Relaxed structures: Li2BaCaSb2

In Li2BaCaSb2, every Ca atom was replaced by Sr or Cd. Each began in the structure of Li2BaCaSb2, and the atoms and the lattice relaxed within its symmetry.

Li2BaCaSb2 (P-3m1), relaxed in r2SCAN (our DFT code):
{"group": "P-3m1", "cell": {"a": 4.841, "c": 8.285}, "sites": [["Ba", "1a", 0, 0, 0], ["Ca", "1b", 0, 0, 0.5], ["Li", "2d", "1/3", "2/3", 0.6693], ["Sb", "2d", "1/3", "2/3", 0.2802]]}

Li2BaCaSb2 (P-3m1), relaxed in AM05 (VASP):
{"group": "P-3m1", "cell": {"a": 4.815, "c": 8.143}, "sites": [["Ba", "1a", 0, 0, 0], ["Ca", "1b", 0, 0, 0.5], ["Li", "2d", "1/3", "2/3", 0.6672], ["Sb", "2d", "1/3", "2/3", 0.2791]]}

Li2BaCaSb2 (P-3m1), relaxed in MS0 (VASP):
{"group": "P-3m1", "cell": {"a": 4.82, "c": 8.371}, "sites": [["Ba", "1a", 0, 0, 0], ["Ca", "1b", 0, 0, 0.5], ["Li", "2d", "1/3", "2/3", 0.681], ["Sb", "2d", "1/3", "2/3", 0.2779]]}

Li2BaCaSb2 (P-3m1), relaxed in HSEsol+SOC (our DFT code):
{"group": "P-3m1", "cell": {"a": 4.792, "c": 8.163}, "sites": [["Ba", "1a", 0, 0, 0], ["Ca", "1b", 0, 0, 0.5], ["Li", "2d", "1/3", "2/3", 0.6704], ["Sb", "2d", "1/3", "2/3", 0.2793]]}

Li2BaSrSb2 (P-3m1), relaxed in AM05 (VASP):
{"group": "P-3m1", "cell": {"a": 4.853, "c": 8.563}, "sites": [["Ba", "1a", 0, 0, 0], ["Li", "2d", "1/3", "2/3", 0.7137], ["Sb", "2d", "1/3", "2/3", 0.265], ["Sr", "1b", 0, 0, 0.5]]}

Li2BaSrSb2 (P-3m1), relaxed in HSEsol+SOC (our DFT code):
{"group": "P-3m1", "cell": {"a": 4.821, "c": 8.612}, "sites": [["Ba", "1a", 0, 0, 0], ["Li", "2d", "1/3", "2/3", 0.7183], ["Sb", "2d", "1/3", "2/3", 0.2645], ["Sr", "1b", 0, 0, 0.5]]}

Li2BaCdSb2 (C2/m), relaxed in PBEsol (our DFT code):
{"group": "C2/m", "cell": {"a": 8.103, "b": 4.687, "c": 7.913, "beta": 90.13}, "sites": [["Ba", "2a", 0, 0, 0], ["Cd", "2c", 0, 0, 0.5], ["Li", "4i", 0.1664, 0.5, 0.6332], ["Sb", "4i", 0.1671, 0.5, 0.2758]]}

Li2BaCdSb2 (C2/m), relaxed in AM05 (VASP) (doubtful: this method may have relaxed the cell to another structure than the given one):
{"group": "C2/m", "cell": {"a": 7.908, "b": 4.919, "c": 7.946, "beta": 94.76}, "sites": [["Ba", "2a", 0, 0, 0], ["Cd", "2c", 0, 0, 0.5], ["Li", "4i", 0.1577, 0.5, 0.632], ["Sb", "4i", 0.1824, 0.5, 0.2754]]}

Li2BaCdSb2 (C2/m), relaxed in MS0 (VASP) (doubtful: it relaxed to a cell whose proportions differ from the given one's by over 8%):
{"group": "C2/m", "cell": {"a": 7.907, "b": 4.972, "c": 8.04, "beta": 95.49}, "sites": [["Ba", "2a", 0, 0, 0], ["Cd", "2c", 0, 0, 0.5], ["Li", "4i", 0.1536, 0.5, 0.6333], ["Sb", "4i", 0.1868, 0.5, 0.2792]]}

Li2BaCdSb2 (C2/m), relaxed in HSE06 (our DFT code):
{"group": "C2/m", "cell": {"a": 8.15, "b": 4.753, "c": 8.04, "beta": 90.64}, "sites": [["Ba", "2a", 0, 0, 0], ["Cd", "2c", 0, 0, 0.5], ["Li", "4i", 0.1656, 0.5, 0.6332], ["Sb", "4i", 0.1688, 0.5, 0.2791]]}

Li2BaCdSb2 (C2/m), relaxed in HSEsol+SOC (our DFT code) (doubtful: this method may have relaxed the cell to another structure than the given one):
{"group": "C2/m", "cell": {"a": 7.879, "b": 4.906, "c": 7.955, "beta": 94.98}, "sites": [["Ba", "2a", 0, 0, 0], ["Cd", "2c", 0, 0, 0.5], ["Li", "4i", 0.1567, 0.5, 0.6325], ["Sb", "4i", 0.1836, 0.5, 0.2776]]}

Li2BaSrSb2 (P-3m1), held on the lattice of Li2BaCaSb2, relaxed in r2SCAN (our DFT code):
{"group": "P-3m1", "cell": {"a": 4.842, "c": 8.28}, "sites": [["Ba", "1a", 0, 0, 0], ["Li", "2d", "1/3", "2/3", 0.7055], ["Sb", "2d", "1/3", "2/3", 0.2671], ["Sr", "1b", 0, 0, 0.5]]}

Li2BaSrSb2 (P-3m1), held on the lattice of Li2BaCaSb2, relaxed in PBEsol (our DFT code):
{"group": "P-3m1", "cell": {"a": 4.794, "c": 8.118}, "sites": [["Ba", "1a", 0, 0, 0], ["Li", "2d", "1/3", "2/3", 0.7018], ["Sb", "2d", "1/3", "2/3", 0.2672], ["Sr", "1b", 0, 0, 0.5]]}

Li2BaSrSb2 (P-3m1), held on the lattice of Li2BaCaSb2, relaxed in AM05 (VASP):
{"group": "P-3m1", "cell": {"a": 4.814, "c": 8.145}, "sites": [["Ba", "1a", 0, 0, 0], ["Li", "2d", "1/3", "2/3", 0.6997], ["Sb", "2d", "1/3", "2/3", 0.2674], ["Sr", "1b", 0, 0, 0.5]]}

Li2BaSrSb2 (P-3m1), held on the lattice of Li2BaCaSb2, relaxed in MS0 (VASP):
{"group": "P-3m1", "cell": {"a": 4.831, "c": 8.341}, "sites": [["Ba", "1a", 0, 0, 0], ["Li", "2d", "1/3", "2/3", 0.7123], ["Sb", "2d", "1/3", "2/3", 0.265], ["Sr", "1b", 0, 0, 0.5]]}

Li2BaSrSb2 (P-3m1), held on the lattice of Li2BaCaSb2, relaxed in HSE06 (our DFT code):
{"group": "P-3m1", "cell": {"a": 4.832, "c": 8.264}, "sites": [["Ba", "1a", 0, 0, 0], ["Li", "2d", "1/3", "2/3", 0.706], ["Sb", "2d", "1/3", "2/3", 0.2668], ["Sr", "1b", 0, 0, 0.5]]}

Li2BaSrSb2 (P-3m1), held on the lattice of Li2BaCaSb2, relaxed in HSEsol+SOC (our DFT code):
{"group": "P-3m1", "cell": {"a": 4.793, "c": 8.162}, "sites": [["Ba", "1a", 0, 0, 0], ["Li", "2d", "1/3", "2/3", 0.7041], ["Sb", "2d", "1/3", "2/3", 0.2671], ["Sr", "1b", 0, 0, 0.5]]}
